Relaxed structures: LiCr2InF8

In LiCr2InF8, the spins of the Cr atoms were started parallel, alternating in sign from one plane of Cr to the next, or absent. The atoms, the lattice and the sizes of the moments relaxed in each state.

LiCr2InF8 (I422), spins ferromagnetic, unstable to distortion according to a learned potential, relaxed in PBE (Quantum ESPRESSO):
{"group": "I422", "cell": {"a": 5.294, "c": 10.414}, "sites": [["Cr", "4d", 0, 0.5, 0.25], ["F", "16k", 0.1816, 0.3037, 0.6167], ["In", "2b", 0, 0, 0.5], ["Li", "2a", 0, 0, 0]]}

LiCr2InF8 (I422), spins alternating (101) planes, relaxed in PBE (Quantum ESPRESSO):
{"group": "I422", "cell": {"a": 5.293, "c": 10.41}, "sites": [["Cr", "4d", 0, 0.5, 0.25], ["F", "16k", 0.1816, 0.3039, 0.6167], ["In", "2b", 0, 0, 0.5], ["Li", "2a", 0, 0, 0]]}

LiCr2InF8 (started in I422), no spin, relaxed in PBE (Quantum ESPRESSO):
{"group": "I4/mmm", "cell": {"a": 5.037, "c": 10.261}, "sites": [["Cr", "4d", 0, 0.5, 0.25], ["F", "16m", 0.2472, 0.2472, 0.1336], ["In", "2b", 0, 0, 0.5], ["Li", "2a", 0, 0, 0]]}
